Relaxed structures: Ga2AsSb

Films of Ga2AsSb with (11-20) faces were cut to different thicknesses. Each has the bulk's composition, and bare surfaces. The in-plane lattice was held at the bulk's, and all atoms relaxed.

The (11-20) surface of Ga2AsSb (P3m1), 6.3 Å film, relaxed in r2SCAN:
12
Lattice="6.8749 0 0 0 7.2087 0 0 0 17.2202" pbc="T T F"
Sb 4.335 1.392 6.194
As 0.902 5.909 6.433
Ga 3.223 6.358 6.901
Ga 6.776 0.839 6.993
Ga 3.471 2.22 8.61
As 0.967 2.41 8.61
Sb 4.417 4.738 8.61
Ga 0.247 4.888 8.61
Ga 6.776 0.839 10.227
Ga 3.223 6.358 10.32
As 0.902 5.909 10.787
Sb 4.335 1.392 11.026

The (11-20) surface of Ga2AsSb (P3m1), 8.4 Å film, relaxed in r2SCAN:
16
Lattice="6.8749 0 0 0 7.2087 0 0 0 19.3304" pbc="T T F"
Sb 4.332 1.341 6.118
As 0.892 5.954 6.545
Ga 3.204 6.399 7.026
Ga 6.714 0.854 7.102
Ga 3.427 2.29 8.439
As 0.947 2.415 8.625
Ga 0.192 4.829 8.62
Sb 4.381 4.752 8.676
Sb 4.381 1.147 10.655
Ga 0.192 1.225 10.71
As 0.947 6.02 10.705
Ga 3.427 5.894 10.892
Ga 6.714 4.458 12.228
Ga 3.204 2.795 12.305
As 0.892 2.35 12.786
Sb 4.332 4.946 13.212

The (11-20) surface of Ga2AsSb (P3m1), 10.6 Å film, relaxed in r2SCAN:
20
Lattice="6.8749 0 0 0 7.2087 0 0 0 21.4405" pbc="T T F"
Sb 4.318 1.375 6.171
As 0.867 5.957 6.562
Ga 3.185 6.407 6.983
Ga 6.696 0.85 7.147
Ga 3.409 2.294 8.503
Sb 4.378 4.745 8.586
As 0.932 2.421 8.682
Ga 0.176 4.838 8.65
Ga 0.166 1.184 10.72
Sb 4.358 1.188 10.72
Ga 3.408 5.949 10.72
As 0.933 5.991 10.72
As 0.932 2.421 12.759
Ga 0.176 4.838 12.79
Ga 3.409 2.294 12.937
Sb 4.378 4.745 12.855
Ga 6.696 0.85 14.293
Ga 3.185 6.407 14.458
As 0.867 5.957 14.879
Sb 4.318 1.375 15.27
